Relaxed structures: Ta2O5

One point defect at a time was put into Ta2O5: O vacancy (site 2 of 3); Ta vacancy; O interstitial. The perfect cell has 28 atoms. Its lattice was held, and the atoms relaxed.

A neutral O vacancy (site 2 of 3) in Ta2O5 (Cmmm), 28-atom cell, spin-polarized, relaxed in PBEsol (VASP):
27
Lattice="0 0 -7.731 -6.5086 1.9227 -3.8655 0 7.6909 -3.8655" pbc="T T T"
O -6.503 9.572 -15.415
Ta -4.613 5.767 -11.596
O -4.088 7.684 -11.617
Ta -1.902 7.665 -11.598
O -6.503 9.572 -11.643
O -4.484 1.978 -9.664
O -1.919 4.031 -9.664
O -4.491 5.74 -9.664
O -1.973 7.583 -9.664
Ta -1.91 3.827 -7.787
Ta -4.611 1.912 -7.729
O -4.064 3.845 -7.675
Ta -4.613 5.767 -7.732
O -4.088 7.684 -7.71
Ta -1.902 7.665 -7.73
O -2.359 1.951 -7.614
O -0.049 3.824 -7.555
O -2.412 5.751 -7.566
O -4.608 1.9 -5.798
O -4.778 5.771 -5.798
O -1.898 7.837 -5.798
O -2.359 1.951 -3.983
O -0.049 3.824 -4.041
O -2.412 5.751 -4.03
Ta -4.611 1.912 -3.868
O -4.064 3.845 -3.921
Ta -1.91 3.827 -3.809
